Relaxed structures from a DFT study of Ge on Zr's site in ZrO2 (P21/c)

They can include metastable forms and reference structures, such as a clean host or a free molecule. Learned potentials proposed many of the starting structures, and made any amorphous part.

A periodic cell (GeO48Zr23), relaxed in r2SCAN:
72
Lattice="6.0144 -5.2253 -5.2696 6.0144 5.2253 -5.2696 3.4302 0 10.5104" pbc="T T T"
O 8.57 0.915 -7.103
Zr 10.264 -0.265 -6.793
Zr 7.309 -2.869 -6.39
Zr 7.381 2.4 -6.386
O 9.037 -1.753 -6.027
O 10.93 1.273 -5.463
O 6.239 -1.202 -5.157
O 11.361 -1.299 -5.137
O 6.279 4.265 -4.981
O 8.11 1.73 -4.464
O 7.945 -3.64 -4.432
Zr 9.758 -2.45 -4.151
Zr 9.82 2.846 -4.177
Zr 12.058 0.205 -3.773
Zr 6.911 0.235 -3.743
O 8.608 -0.92 -3.439
O 5.496 -4.019 -2.917
O 5.35 1.347 -2.754
O 10.473 1.333 -2.8
O 5.813 -1.393 -2.525
O 10.961 -1.361 -2.535
O 5.877 3.883 -2.482
O 7.677 -4.406 -1.862
O 12.787 0.884 -1.871
O 2.537 0.886 -1.838
O 7.671 0.864 -1.822
Zr 4.252 -0.227 -1.542
Zr 9.407 -0.223 -1.546
Zr 14.559 -0.14 -1.534
Zr 6.508 -2.854 -1.153
Zr 6.497 2.383 -1.091
O 8.227 -1.76 -0.838
O 3.059 -1.716 -0.794
O 8.218 3.487 -0.796
O 4.901 1.258 -0.117
O 10.063 1.269 -0.139
O 5.403 -1.283 0.105
O 10.553 -1.265 0.098
O 7.253 -3.521 0.762
O 7.246 1.724 0.81
O 12.406 1.709 0.776
Zr 8.972 -2.399 1.079
Zr 8.963 2.846 1.119
Zr 6.051 0.216 1.51
Zr 11.205 0.219 1.506
Ge 1.024 0.15 1.703
O 2.574 -0.887 1.842
O 7.771 -0.897 1.813
O 7.768 4.346 1.819
O 12.907 -0.922 1.856
O 9.67 -3.901 2.422
O 4.471 1.323 2.503
O 9.652 1.336 2.493
O 4.927 -1.347 2.738
O 10.097 -1.347 2.731
O 10.102 3.887 2.784
O 6.826 0.914 3.407
Zr 8.535 -0.204 3.724
Zr 3.417 -0.23 3.76
Zr 5.665 2.412 4.149
Zr 5.624 -2.834 4.151
O 7.281 -1.65 4.457
O 7.416 3.526 4.468
O 9.027 -3.728 4.889
O 4.089 1.277 5.106
O 9.221 1.359 5.118
O 4.524 -1.273 5.396
O 6.427 1.747 6.049
Zr 8.148 -2.432 6.31
Zr 8.157 2.897 6.367
Zr 5.248 0.226 6.76
O 6.928 -0.91 7.081

A periodic cell (GeO48Zr23, charge +2), relaxed in r2SCAN:
72
Lattice="6.0144 -5.2253 -5.2696 6.0144 5.2253 -5.2696 3.4302 0 10.5104" pbc="T T T"
O 8.541 0.892 -7.084
Zr 10.246 -0.193 -6.781
Zr 7.376 2.394 -6.365
O 9.091 -1.779 -5.955
O 10.929 1.305 -5.417
O 6.283 -1.223 -5.185
O 11.452 -1.23 -5.141
O 6.197 4.153 -4.978
O 7.122 -3.821 -4.647
O 8.131 1.711 -4.463
Zr 9.827 2.848 -4.181
Zr 10.021 -2.305 -4.129
Zr 6.938 0.212 -3.756
Zr 12.13 0.274 -3.747
O 8.64 -0.986 -3.431
O 5.34 -4.043 -2.819
O 10.545 1.353 -2.772
O 5.374 1.332 -2.745
O 5.817 -1.377 -2.532
O 11.045 -1.311 -2.533
O 5.881 3.869 -2.472
O 7.664 -4.344 -2.01
O 12.927 0.955 -1.86
O 2.557 0.942 -1.831
O 7.717 0.872 -1.848
Zr 4.246 -0.206 -1.526
Zr 9.43 -0.222 -1.545
Zr 14.568 -0.249 -1.549
Zr 6.491 -2.84 -1.164
Zr 6.544 2.341 -1.093
O 3.055 -1.712 -0.797
O 8.216 -1.734 -0.845
O 8.214 3.522 -0.809
O 4.9 1.297 -0.102
O 10.095 1.281 -0.144
O 5.399 -1.263 0.099
O 10.557 -1.264 0.079
O 7.299 -3.54 0.698
O 7.263 1.714 0.797
O 12.46 1.696 0.767
Zr 8.967 -2.379 1.046
Zr 8.988 2.833 1.099
Zr 6.061 0.202 1.516
Zr 11.225 0.236 1.485
O 2.541 -0.857 1.795
O 7.753 -0.919 1.831
Ge 0.857 -0.089 1.825
O 7.798 4.327 1.848
O 12.884 -0.97 1.9
O 9.663 -3.858 2.449
O 4.47 1.377 2.494
O 9.66 1.351 2.488
O 4.905 -1.316 2.733
O 10.107 -1.29 2.676
O 10.126 3.895 2.782
O 6.809 0.886 3.42
Zr 3.398 -0.207 3.731
Zr 8.532 -0.186 3.724
Zr 10.832 -2.712 3.949
Zr 5.649 -2.811 4.154
Zr 5.644 2.392 4.154
O 7.363 -1.699 4.483
O 7.387 3.494 4.461
O 9.293 -3.778 5.04
O 4.059 1.266 5.105
O 9.217 1.331 5.128
O 4.544 -1.274 5.382
O 6.39 1.718 6.044
Zr 8.128 -2.369 6.38
Zr 8.1 2.826 6.372
Zr 5.203 0.217 6.769
O 6.917 -0.896 7.099

A periodic cell (GeO48Zr23, charge -2), relaxed in r2SCAN:
72
Lattice="6.0144 -5.2253 -5.2696 6.0144 5.2253 -5.2696 3.4302 0 10.5104" pbc="T T T"
O 8.469 0.803 -7.04
Zr 10.283 -0.22 -6.811
Zr 7.347 -2.862 -6.354
Zr 7.326 2.404 -6.371
O 9.076 -1.744 -6.078
O 10.922 1.235 -5.316
O 6.175 3.827 -5.31
O 6.274 -1.279 -5.145
O 11.429 -1.278 -5.13
O 8.122 -3.443 -4.45
O 8.073 1.789 -4.413
Zr 9.831 -2.385 -4.179
Zr 9.842 2.818 -4.164
Zr 4.735 -2.467 -4.141
Zr 6.912 0.208 -3.751
Zr 12.06 0.21 -3.721
O 8.676 -0.84 -3.462
O 5.344 1.286 -2.768
O 10.475 1.352 -2.73
O 5.157 -3.767 -2.583
O 5.892 -1.336 -2.523
O 10.97 -1.336 -2.506
O 5.7 3.75 -2.444
O 7.706 -4.339 -1.791
O 2.533 0.845 -1.813
O 7.668 0.862 -1.809
O 12.81 0.87 -1.829
Zr 4.266 -0.249 -1.546
Zr 9.391 -0.225 -1.523
Zr 14.589 -0.219 -1.537
Zr 6.457 -2.862 -1.111
Zr 6.465 2.373 -1.112
O 3.077 -1.768 -0.822
O 8.218 -1.751 -0.828
O 8.224 3.471 -0.849
O 4.911 1.248 -0.125
O 10.054 1.262 -0.116
O 5.403 -1.281 0.107
O 10.534 -1.272 0.12
O 7.234 -3.488 0.825
O 7.236 1.74 0.827
O 12.371 1.747 0.824
Zr 8.973 -2.409 1.091
Zr 8.973 2.832 1.085
Zr 6.057 0.213 1.527
Zr 11.204 0.214 1.537
Ge 1.176 0.241 1.605
O 7.793 -0.875 1.799
O 12.922 -0.866 1.786
O 2.785 -0.804 1.809
O 7.792 4.347 1.805
O 9.672 -3.913 2.448
O 9.607 1.349 2.502
O 4.499 1.351 2.508
O 5.03 -1.357 2.749
O 10.095 -1.37 2.74
O 10.155 3.873 2.674
O 6.82 0.883 3.437
Zr 3.413 -0.222 3.74
Zr 8.54 -0.24 3.74
Zr 5.637 -2.839 4.167
Zr 5.637 2.401 4.159
O 7.275 3.549 4.448
O 7.322 -1.703 4.454
O 9.09 -3.841 4.974
O 9.196 1.22 5.135
O 4.071 1.27 5.134
O 4.533 -1.268 5.356
O 6.405 1.734 6.066
Zr 8.144 2.865 6.346
Zr 5.236 0.204 6.766
O 6.962 -0.899 7.062

A periodic cell (GeO48Zr23, charge -1, atomic moments summing to 0.9 μB), relaxed in r2SCAN:
72
Lattice="6.0144 -5.2253 -5.2696 6.0144 5.2253 -5.2696 3.4302 0 10.5104" pbc="T T T"
O 8.501 0.851 -7.064
Zr 10.274 -0.219 -6.817
Zr 7.321 -2.858 -6.372
Zr 7.329 2.419 -6.37
O 9.06 -1.752 -6.066
O 10.914 1.259 -5.36
O 6.258 -1.257 -5.153
O 6.242 3.943 -5.214
O 11.399 -1.278 -5.146
O 8.059 -3.521 -4.446
O 8.085 1.765 -4.436
Zr 9.805 -2.401 -4.175
Zr 9.83 2.819 -4.178
Zr 6.905 0.222 -3.75
Zr 12.064 0.209 -3.743
O 8.645 -0.869 -3.46
O 5.343 1.336 -2.761
O 10.481 1.344 -2.756
O 5.272 -3.838 -2.678
O 5.855 -1.332 -2.526
O 10.965 -1.344 -2.527
O 5.799 3.845 -2.49
O 7.685 -4.355 -1.856
O 2.525 0.865 -1.827
O 7.668 0.875 -1.82
O 12.813 0.878 -1.849
Zr 4.25 -0.228 -1.547
Zr 9.391 -0.222 -1.537
Zr 14.585 -0.196 -1.536
Zr 6.457 -2.843 -1.126
Zr 6.476 2.395 -1.117
O 3.077 -1.754 -0.824
O 8.215 -1.752 -0.841
O 8.221 3.494 -0.834
O 4.907 1.259 -0.126
O 10.056 1.268 -0.128
O 5.399 -1.278 0.102
O 10.535 -1.267 0.106
O 7.246 -3.513 0.777
O 7.237 1.74 0.808
O 12.381 1.736 0.801
Zr 8.966 -2.4 1.079
Zr 8.969 2.84 1.089
Zr 6.054 0.223 1.511
Zr 11.202 0.221 1.527
Ge 1.149 0.229 1.665
O 7.774 -0.886 1.796
O 12.917 -0.883 1.806
O 2.681 -0.838 1.81
O 7.782 4.344 1.807
O 9.661 -3.896 2.447
O 4.483 1.344 2.502
O 9.616 1.351 2.499
O 10.091 -1.353 2.731
O 4.965 -1.349 2.737
O 10.133 3.884 2.7
O 6.812 0.888 3.421
Zr 3.427 -0.224 3.747
Zr 8.533 -0.226 3.729
Zr 5.634 -2.841 4.155
Zr 5.644 2.408 4.151
O 7.318 -1.699 4.441
O 7.33 3.531 4.441
O 9.094 -3.84 4.99
O 4.065 1.271 5.12
O 9.198 1.265 5.126
O 4.536 -1.266 5.362
O 6.407 1.745 6.052
Zr 8.152 -2.449 6.348
Zr 8.154 2.887 6.344
Zr 5.237 0.221 6.762
O 6.948 -0.891 7.06

A periodic cell (GeO96Zr47), relaxed in r2SCAN:
144
Lattice="-4.2916 10.4506 -5.2504 -4.2916 -10.4506 -5.2504 -6.8758 0 10.5295" pbc="T T T"
Ge -7.556 0.147 -8.797
O -9.091 1.216 -8.154
O -8.703 -1.335 -7.727
O -6.912 -4.322 -7.071
O -6.923 0.813 -7.086
Zr -10.325 -0.234 -6.777
Zr -8.08 2.38 -6.383
Zr -8.092 -2.831 -6.328
O -6.366 3.471 -6.071
O -6.363 -1.74 -6.028
O -4.714 -8.958 -5.597
O -4.534 -3.943 -5.355
O -9.666 1.285 -5.422
O -4.534 1.276 -5.362
O -4.511 6.569 -5.364
O -9.203 -1.264 -5.114
O -7.346 -3.488 -4.406
O -7.346 1.73 -4.45
O -7.329 6.989 -4.408
Zr -5.592 -7.655 -4.181
Zr -10.772 -2.403 -4.131
Zr -5.615 -2.398 -4.122
Zr -5.627 2.839 -4.138
Zr -5.576 8.123 -4.12
Zr -8.522 -5.02 -3.706
Zr -3.397 -5.006 -3.718
Zr -8.529 0.22 -3.721
Zr -3.387 0.226 -3.717
Zr -8.535 5.464 -3.716
Zr -3.39 5.464 -3.717
O -6.806 -6.111 -3.418
O -11.961 -0.896 -3.413
O -6.803 -0.871 -3.42
O -6.815 4.356 -3.433
O -10.113 -3.887 -2.716
O -4.948 -3.889 -2.717
O -10.108 1.341 -2.748
O -4.98 1.353 -2.736
O -4.964 6.59 -2.725
O -4.498 -6.618 -2.504
O -9.627 -1.348 -2.49
O -4.472 -1.344 -2.487
O -9.642 3.882 -2.484
O -4.489 3.897 -2.503
O -7.784 -4.353 -1.782
O -2.625 -4.352 -1.788
O -12.928 0.879 -1.813
O -7.792 0.875 -1.795
O -2.669 0.881 -1.818
O -7.789 6.102 -1.793
Zr -6.05 -5.448 -1.515
Zr -11.206 -0.217 -1.509
Zr -6.054 -0.215 -1.505
Zr -6.058 5.016 -1.508
Zr -8.969 -2.832 -1.077
Zr -3.78 -2.816 -1.066
Zr -8.982 2.394 -1.081
Zr -3.828 2.411 -1.089
Zr -8.978 7.612 -1.078
O -7.248 -6.944 -0.784
O -12.383 -1.73 -0.779
O -7.238 -1.739 -0.791
O -2.011 -1.727 -0.788
O -7.257 3.494 -0.798
O -2.155 3.567 -0.789
O -7.238 8.717 -0.797
O -10.555 -3.952 -0.086
O -5.37 -3.944 -0.099
O -10.563 1.263 -0.093
O -5.403 1.276 -0.101
O -10.551 6.477 -0.091
O -5.383 6.494 -0.097
O -10.065 -6.491 0.132
O -4.901 -6.489 0.124
O -10.064 -1.27 0.145
O -4.902 -1.262 0.136
O -4.932 3.958 0.133
O -10.109 3.924 0.157
O -8.196 -8.733 0.809
O -13.368 -3.474 0.84
O -8.214 -3.495 0.846
O -8.225 1.735 0.834
O -3.065 1.734 0.814
O -8.22 6.952 0.833
O -13.524 1.575 0.869
Zr -6.477 -7.612 1.107
Zr -11.652 -2.384 1.132
Zr -6.481 -2.397 1.125
Zr -11.719 2.779 1.144
Zr -6.495 2.833 1.119
Zr -9.404 0.218 1.542
Zr -4.247 0.228 1.538
Zr -9.422 5.427 1.535
Zr -9.407 -5.012 1.553
O -7.676 -0.878 1.835
O -2.525 -0.889 1.849
O -7.684 4.35 1.834
O -7.689 -6.131 1.86
O -12.88 -0.881 1.872
O -12.857 4.314 1.869
O -10.972 -3.879 2.537
O -5.834 -3.887 2.536
O -10.991 1.326 2.537
O -5.817 1.34 2.523
O -10.98 6.56 2.533
O -10.518 -6.58 2.762
O -10.522 -1.348 2.768
O -5.346 -1.343 2.77
O -10.519 3.867 2.764
O -5.349 3.879 2.758
O -10.504 9.107 2.817
O -3.449 0.909 3.427
O -8.66 -4.375 3.483
O -8.659 0.871 3.465
O -8.655 6.111 3.46
Zr -6.912 5.01 3.745
Zr -6.938 -5.477 3.773
Zr -12.075 -5.441 3.763
Zr -12.04 -0.235 3.79
Zr -6.924 -0.223 3.751
Zr -12.062 5.022 3.765
Zr -9.88 -8.101 4.163
Zr -9.833 -2.843 4.184
Zr -9.836 2.399 4.172
Zr -4.671 2.391 4.158
Zr -9.8 7.624 4.167
O -8.15 -6.995 4.524
O -8.106 -1.746 4.466
O -8.108 3.493 4.451
O -6.243 1.268 5.131
O -10.931 -6.454 5.396
O -10.909 -1.272 5.411
O -5.783 -1.281 5.402
O -10.936 3.989 5.396
O -10.897 9.495 5.562
O -9.077 -3.498 6.106
O -9.086 1.751 6.09
Zr -7.359 -2.384 6.402
Zr -7.35 2.837 6.368
Zr -5.095 0.214 6.781
O -8.531 -0.86 7.094
O -8.543 4.356 7.088
O -6.659 1.324 7.716
Zr -7.775 -0.143 9.031

A periodic cell (GeO96Zr47, charge +2), relaxed in r2SCAN:
144
Lattice="-4.2916 10.4506 -5.2504 -4.2916 -10.4506 -5.2504 -6.8758 0 10.5295" pbc="T T T"
Ge -7.733 -0.1 -8.668
O -9.252 1.187 -8.057
O -8.717 -1.357 -7.708
O -6.95 0.86 -7.213
O -6.933 -4.361 -7.035
Zr -10.384 -0.205 -6.742
Zr -8.11 2.372 -6.366
Zr -8.101 -2.863 -6.287
O -6.384 3.461 -6.055
O -6.389 -1.713 -6.041
O -4.536 -3.948 -5.358
O -9.685 1.279 -5.372
O -4.541 1.259 -5.366
O -4.532 6.517 -5.348
O -9.21 -1.269 -5.112
O -4.114 9.36 -4.969
O -7.328 1.682 -4.479
O -7.342 -3.498 -4.404
O -7.359 6.94 -4.434
Zr -5.62 -7.615 -4.102
Zr -10.772 -2.384 -4.116
Zr -5.612 -2.397 -4.126
Zr -5.632 2.821 -4.136
Zr -5.655 8.046 -4.118
Zr -8.549 -5.015 -3.694
Zr -3.379 -5.024 -3.73
Zr -8.531 0.205 -3.713
Zr -3.383 0.211 -3.715
Zr -8.546 5.429 -3.707
Zr -3.406 5.442 -3.707
O -6.812 -6.112 -3.416
O -11.971 -0.868 -3.404
O -6.802 -0.887 -3.411
O -6.82 4.328 -3.42
O -10.114 -3.876 -2.706
O -4.947 -3.905 -2.728
O -10.101 1.34 -2.728
O -4.932 1.335 -2.723
O -4.972 6.578 -2.704
O -4.499 -6.622 -2.499
O -4.464 -1.356 -2.493
O -9.636 -1.337 -2.483
O -9.652 3.878 -2.48
O -4.481 3.881 -2.493
O -7.791 -4.355 -1.778
O -2.625 -4.378 -1.811
O -12.923 0.931 -1.797
O -7.768 0.882 -1.802
O -2.581 0.884 -1.793
O -7.793 6.094 -1.789
Zr -6.066 -5.447 -1.497
Zr -11.215 -0.206 -1.505
Zr -6.041 -0.225 -1.504
Zr -6.059 5.003 -1.501
Zr -3.82 -2.855 -1.092
Zr -8.968 -2.819 -1.079
Zr -8.95 2.383 -1.099
Zr -3.806 2.397 -1.081
Zr -8.97 7.621 -1.085
O -7.253 -6.957 -0.782
O -2.048 -1.782 -0.813
O -12.413 -1.713 -0.774
O -7.238 -1.73 -0.788
O -7.239 3.481 -0.794
O -2.057 3.471 -0.786
O -7.247 8.707 -0.784
O -12.387 3.444 -0.674
O -5.396 -3.96 -0.097
O -10.561 -3.928 -0.084
O -10.578 1.299 -0.082
O -5.38 1.268 -0.095
O -10.545 6.495 -0.088
O -5.394 6.482 -0.073
O -10.074 -6.474 0.123
O -4.911 -6.503 0.131
O -4.896 -1.277 0.13
O -10.078 -1.249 0.141
O -4.902 3.946 0.134
O -10.029 3.985 0.155
O -14.342 1.372 0.653
O -8.225 -8.717 0.831
O -8.213 -3.481 0.841
O -3.027 1.707 0.824
O -8.24 1.752 0.841
O -8.217 6.992 0.845
O -13.388 -3.47 0.867
Zr -6.49 -7.624 1.119
Zr -11.665 -2.379 1.123
Zr -6.479 -2.392 1.122
Zr -6.487 2.833 1.124
Zr -11.462 2.915 1.166
Zr -9.406 -4.977 1.53
Zr -9.399 0.215 1.545
Zr -4.251 0.215 1.542
Zr -9.365 5.494 1.562
O -7.684 -0.875 1.833
O -12.919 -0.844 1.826
O -7.66 4.372 1.836
O -7.712 -6.141 1.878
O -2.545 -0.922 1.864
O -12.856 4.217 1.876
O -10.977 -3.863 2.537
O -5.842 -3.898 2.536
O -5.83 1.341 2.525
O -11.007 1.373 2.527
O -10.983 6.561 2.547
O -10.509 -6.526 2.713
O -10.566 -1.322 2.759
O -5.355 -1.349 2.763
O -10.458 3.908 2.769
O -5.344 3.883 2.758
O -10.498 9.106 2.814
O -8.662 -4.371 3.475
O -8.678 0.859 3.469
O -3.502 0.885 3.458
O -8.641 6.135 3.48
Zr -6.922 -5.428 3.746
Zr -12.084 -5.428 3.767
Zr -12.066 -0.216 3.773
Zr -6.928 -0.222 3.752
Zr -12.078 5 3.775
Zr -6.905 5.02 3.752
Zr -9.793 -7.943 3.993
Zr -9.843 -2.833 4.18
Zr -9.833 2.388 4.189
Zr -4.694 2.402 4.168
Zr -9.823 7.617 4.201
O -8.118 -1.744 4.466
O -8.115 3.495 4.451
O -11.305 -9.025 5.095
O -6.264 1.273 5.143
O -10.898 -6.476 5.373
O -10.913 -1.274 5.405
O -5.789 -1.27 5.401
O -10.943 3.961 5.399
O -9.063 -3.53 6.087
O -9.088 1.733 6.088
Zr -7.371 2.843 6.346
Zr -7.348 -2.412 6.381
Zr -5.114 0.219 6.785
O -8.531 -0.897 7.114
O -8.552 4.353 7.097
O -6.684 1.363 7.753
Zr -7.785 -0.261 9.003

A periodic cell (GeO96Zr47, charge -2), relaxed in r2SCAN:
144
Lattice="-4.2916 10.4506 -5.2504 -4.2916 -10.4506 -5.2504 -6.8758 0 10.5295" pbc="T T T"
Ge -7.409 0.243 -8.905
O -8.904 -1.48 -7.685
O -6.919 -4.362 -7.064
O -6.883 0.902 -7.029
Zr -10.316 -0.214 -6.79
Zr -8.121 -2.853 -6.356
Zr -8.137 2.372 -6.352
O -6.373 -1.75 -6.085
O -6.379 3.487 -6.062
O -4.649 -9.054 -5.525
O -4.53 -3.955 -5.367
O -4.512 1.263 -5.356
O -4.529 6.441 -5.365
O -9.691 1.245 -5.291
O -9.195 -1.279 -5.102
O -7.355 -3.49 -4.413
O -7.358 1.734 -4.418
O -7.354 6.961 -4.427
Zr -5.625 -2.397 -4.152
Zr -5.627 2.821 -4.153
Zr -5.599 8.085 -4.155
Zr -5.576 -7.682 -4.137
Zr -10.771 -2.394 -4.141
Zr -8.518 -5.028 -3.718
Zr -3.383 -5.007 -3.727
Zr -8.549 0.214 -3.708
Zr -3.38 0.214 -3.716
Zr -8.529 5.447 -3.725
Zr -3.388 5.435 -3.734
O -6.79 -6.114 -3.436
O -11.941 -0.871 -3.422
O -6.81 -0.875 -3.442
O -6.813 4.338 -3.436
O -4.965 6.507 -2.756
O -10.104 -3.889 -2.73
O -4.965 -3.879 -2.742
O -10.121 1.343 -2.699
O -4.976 1.333 -2.742
O -5.143 -8.983 -2.575
O -4.43 -6.538 -2.511
O -9.633 -1.353 -2.485
O -4.49 -1.35 -2.515
O -9.628 3.873 -2.499
O -4.478 3.858 -2.514
O -7.783 -4.371 -1.793
O -2.626 -4.345 -1.807
O -12.938 0.855 -1.787
O -7.792 0.857 -1.784
O -2.653 0.862 -1.813
O -7.784 6.085 -1.795
Zr -6.041 -5.463 -1.531
Zr -11.213 -0.227 -1.491
Zr -6.05 -0.224 -1.52
Zr -6.044 4.998 -1.528
Zr -8.967 -2.845 -1.091
Zr -3.816 -2.831 -1.093
Zr -8.971 2.388 -1.081
Zr -3.806 2.385 -1.096
Zr -8.954 7.62 -1.087
O -7.231 -6.976 -0.805
O -12.376 -1.767 -0.804
O -7.238 -1.757 -0.816
O -2.177 -1.686 -0.806
O -7.233 3.47 -0.814
O -2.119 3.519 -0.812
O -7.249 8.71 -0.788
O -10.538 -3.969 -0.096
O -5.4 -3.97 -0.109
O -10.537 1.26 -0.085
O -5.4 1.264 -0.114
O -10.537 6.492 -0.095
O -5.393 6.482 -0.108
O -10.056 -6.498 0.132
O -4.911 -6.502 0.122
O -10.048 -1.281 0.136
O -4.931 -1.272 0.121
O -10.043 3.958 0.132
O -4.914 3.954 0.118
O -8.216 -8.702 0.837
O -8.22 -3.49 0.836
O -8.217 1.738 0.84
O -13.343 1.792 0.83
O -3.082 1.751 0.832
O -8.216 6.961 0.842
O -13.382 -3.459 0.864
Zr -6.478 -7.629 1.119
Zr -11.629 -2.401 1.127
Zr -6.483 -2.404 1.111
Zr -11.637 2.834 1.117
Zr -6.48 2.826 1.108
Zr -9.398 -5.019 1.547
Zr -4.245 0.214 1.528
Zr -9.405 0.211 1.551
Zr -9.397 5.442 1.553
O -7.658 -6.094 1.819
O -7.66 -0.871 1.812
O -2.536 -0.864 1.805
O -12.653 -0.803 1.826
O -7.66 4.35 1.816
O -12.795 4.382 1.82
O -10.968 -3.889 2.533
O -5.815 -3.888 2.52
O -5.834 1.342 2.512
O -10.95 1.356 2.548
O -10.972 6.576 2.535
O -5.344 -1.359 2.744
O -5.334 3.871 2.749
O -10.462 9.108 2.713
O -10.49 -6.58 2.764
O -10.429 -1.359 2.786
O -10.482 3.886 2.771
O -8.64 -4.358 3.462
O -3.542 0.829 3.472
O -8.635 0.862 3.469
O -8.647 6.068 3.473
Zr -6.906 -5.45 3.747
Zr -6.902 -0.224 3.736
Zr -6.914 5.003 3.737
Zr -12.071 -5.459 3.762
Zr -12.046 -0.223 3.767
Zr -12.073 4.991 3.758
Zr -9.843 -8.081 4.188
Zr -9.822 -2.84 4.178
Zr -9.823 2.39 4.175
Zr -4.667 2.382 4.154
Zr -9.854 7.634 4.172
O -8.082 -6.959 4.44
O -8.082 3.467 4.446
O -8.083 -1.748 4.45
O -6.242 1.265 5.137
O -11.015 9.043 5.23
O -10.914 -6.478 5.39
O -10.919 -1.274 5.399
O -5.761 -1.27 5.364
O -10.909 3.93 5.394
O -9.073 -3.476 6.096
O -9.064 1.734 6.095
Zr -7.335 -2.388 6.373
Zr -7.332 2.823 6.375
Zr -5.097 0.21 6.779
O -8.524 -0.875 7.086
O -8.518 4.35 7.075
O -6.655 1.328 7.737
Zr -7.754 -0.218 9.024

A periodic cell (GeO96Zr47, charge -1, atomic moments summing to 0.8 μB), relaxed in r2SCAN:
144
Lattice="-4.2916 10.4506 -5.2504 -4.2916 -10.4506 -5.2504 -6.8758 0 10.5295" pbc="T T T"
Ge -7.405 0.235 -8.836
O -8.792 -1.389 -7.728
O -6.916 -4.345 -7.066
O -6.908 0.865 -7.088
Zr -10.309 -0.208 -6.795
Zr -8.109 -2.832 -6.356
Zr -8.135 2.393 -6.359
O -6.363 -1.736 -6.068
O -6.373 3.473 -6.077
O -4.639 -9.063 -5.5
O -4.53 -3.951 -5.367
O -4.522 1.264 -5.362
O -4.524 6.482 -5.367
O -9.686 1.264 -5.328
O -9.192 -1.267 -5.12
O -7.344 1.721 -4.45
O -7.351 -3.481 -4.42
O -7.341 6.973 -4.425
Zr -5.626 2.829 -4.153
Zr -5.576 8.107 -4.151
Zr -5.582 -7.668 -4.146
Zr -10.77 -2.391 -4.147
Zr -5.621 -2.394 -4.141
Zr -8.519 -5.017 -3.721
Zr -3.388 -5.005 -3.727
Zr -8.542 0.219 -3.716
Zr -3.374 0.22 -3.71
Zr -3.389 5.446 -3.73
Zr -8.527 5.459 -3.723
O -6.793 -6.105 -3.435
O -11.947 -0.87 -3.429
O -6.805 -0.871 -3.435
O -6.811 4.344 -3.44
O -5.021 -9.049 -2.662
O -10.106 -3.883 -2.731
O -4.957 -3.876 -2.735
O -10.115 1.345 -2.715
O -4.97 1.345 -2.741
O -4.959 6.556 -2.746
O -4.453 -6.547 -2.508
O -9.629 -1.345 -2.494
O -4.48 -1.343 -2.505
O -9.632 3.879 -2.494
O -4.478 3.878 -2.512
O -7.783 -4.358 -1.796
O -2.626 -4.349 -1.806
O -12.939 0.863 -1.795
O -7.786 0.872 -1.796
O -2.648 0.868 -1.808
O -7.783 6.092 -1.798
Zr -6.047 -5.449 -1.527
Zr -11.211 -0.22 -1.503
Zr -6.048 -0.218 -1.516
Zr -6.046 5.009 -1.524
Zr -8.967 -2.835 -1.091
Zr -3.801 -2.826 -1.085
Zr -8.972 2.394 -1.084
Zr -3.809 2.396 -1.095
Zr -8.957 7.622 -1.089
O -7.234 -6.963 -0.802
O -12.375 -1.757 -0.802
O -7.237 -1.745 -0.809
O -2.107 -1.71 -0.809
O -7.238 3.484 -0.81
O -2.115 3.521 -0.813
O -7.234 8.712 -0.805
O -10.544 -3.957 -0.096
O -5.389 -3.958 -0.106
O -10.546 1.264 -0.09
O -5.397 1.271 -0.11
O -10.54 6.489 -0.097
O -5.385 6.493 -0.111
O -10.061 -6.491 0.129
O -4.906 -6.495 0.121
O -10.056 -1.273 0.137
O -4.916 -1.267 0.124
O -10.068 3.949 0.141
O -4.915 3.96 0.119
O -8.214 -8.704 0.83
O -8.217 -3.489 0.835
O -8.217 1.74 0.836
O -3.075 1.752 0.828
O -8.214 6.965 0.834
O -13.373 -3.469 0.851
O -13.401 1.701 0.853
Zr -6.48 -7.622 1.116
Zr -11.635 -2.407 1.115
Zr -6.48 -2.4 1.113
Zr -11.656 2.821 1.128
Zr -6.48 2.833 1.11
Zr -9.399 -5.016 1.545
Zr -9.401 0.218 1.542
Zr -4.241 0.221 1.531
Zr -9.402 5.446 1.548
O -7.669 -6.104 1.834
O -7.668 -0.873 1.818
O -2.519 -0.866 1.813
O -12.765 -0.838 1.834
O -12.819 4.354 1.832
O -7.668 4.354 1.818
O -10.967 -3.884 2.53
O -5.821 -3.885 2.524
O -10.97 1.344 2.541
O -5.827 1.343 2.516
O -10.978 6.574 2.533
O -5.343 -1.35 2.748
O -5.338 3.878 2.748
O -10.475 9.109 2.735
O -10.498 -6.579 2.761
O -10.486 -1.351 2.771
O -10.495 3.879 2.763
O -8.647 -4.365 3.469
O -8.648 0.864 3.465
O -3.507 0.86 3.457
O -8.652 6.088 3.467
Zr -6.909 -0.221 3.738
Zr -6.916 5.012 3.734
Zr -12.073 -5.452 3.759
Zr -6.918 -5.46 3.756
Zr -12.024 -0.23 3.783
Zr -12.07 5.003 3.757
Zr -9.864 -8.087 4.176
Zr -9.824 -2.842 4.177
Zr -9.826 2.397 4.172
Zr -4.668 2.39 4.153
Zr -9.847 7.644 4.175
O -8.094 -1.745 4.449
O -8.091 3.478 4.444
O -8.109 -6.981 4.475
O -6.246 1.27 5.137
O -10.936 9.159 5.325
O -10.917 -6.478 5.392
O -10.908 -1.272 5.402
O -5.768 -1.27 5.371
O -10.921 3.949 5.391
O -9.073 -3.483 6.094
O -9.074 1.745 6.092
Zr -7.342 -2.387 6.376
Zr -7.339 2.832 6.37
Zr -5.099 0.215 6.778
O -8.523 -0.87 7.086
O -8.526 4.357 7.075
O -6.664 1.333 7.742
Zr -7.75 -0.2 9.028
